Sn4ZrS9Te (P3m1)

Sn4ZrS9Te was built from Hf4ZrS9Te (P3m1; itself made from HfS2 by substitution) by replacing Hf by Sn.

How was it computed?
We optimised the atoms and lattice with plane-wave r2SCAN+D3(BJ) in our DFT code, keeping the symmetry. For comparison we relaxed it with the hybrid HSE06+D3(BJ) (our DFT code).

Computing times, on virtual CPUs of a shared AMD EPYC server
Method | k-points | One run
r2SCAN+D3(BJ) (our DFT code) | 10×10×1 | 80 s on 1 CPU
r2SCAN (GPAW) | 10×10×1 | not given
HSE03 (our DFT code) | 10×10×1 | 87 s on 8 CPUs
HSE06+D3(BJ) (our DFT code) | 10×10×1 | 84 s on 6 CPUs
One run is the wall time to compute the 15-atom cell from scratch, at fixed geometry with those k-points, plus any analysis of its bands, orbitals and charges, which differs between methods.

The formation energy's elemental references include the S8 molecule. HSE06+D3(BJ) (our DFT code): In tests on layered crystals, this functional made a layer's own lattice about 1% too small, and put the layers about 3% too close. HSE06+D3(BJ) tends to make a metal's bands too wide and its moments too large, so a GGA is often nearer to measurement. The density of states is a broadened average over interpolated bands, and can be 20% or more from the value at the Fermi level itself.

Where are the atoms?
The crystal is trigonal (P3m1). Its primitive cell in POSCAR format:
Sn4ZrS9Te
1.0
1.8492 0 3.203
1.8492 0 -3.203
0 30.1183 0
S Zr Te Sn
9 1 1 4
Direct
0.6667 0.3333 0.1397
0.3333 0.6667 0.0417
0.6667 0.3333 0.36
0.6667 0.3333 0.5562
0.3333 0.6667 0.4565
0.6667 0.3333 0.7519
0.3333 0.6667 0.6524
0.6667 0.3333 0.9467
0.3333 0.6667 0.8481
0 0 0.9942
0.3333 0.6667 0.252
0 0 0.1878
0 0 0.4085
0 0 0.6044
0 0 0.8001

What does the calculation predict?
Property | Method and value
Formation energy (eV/atom) | r2SCAN+D3(BJ) gives −0.781, HSE06+D3(BJ) gives −0.795
Volume per atom (Å³) | r2SCAN+D3(BJ) gives 23.79, HSE06+D3(BJ) gives 22.39
Bulk modulus (GPa) | HSE06+D3(BJ) gives 41
Density of states within 0.4 eV of E_F (states/eV per atom) | r2SCAN+D3(BJ) gives 0.15, HSE06+D3(BJ) gives 0.10

It has no band gap in r2SCAN+D3(BJ), and the states at the Fermi level are mainly S p, Te p and Sn s. It has none in HSE03 or HSE06+D3(BJ) either. BEEF-vdW in the program VASP disagrees on the volume per atom, giving 26.30 Å³.

What is known of its stability?
At 0 K, r2SCAN+D3(BJ) finds no imaginary vibration at the zone centre.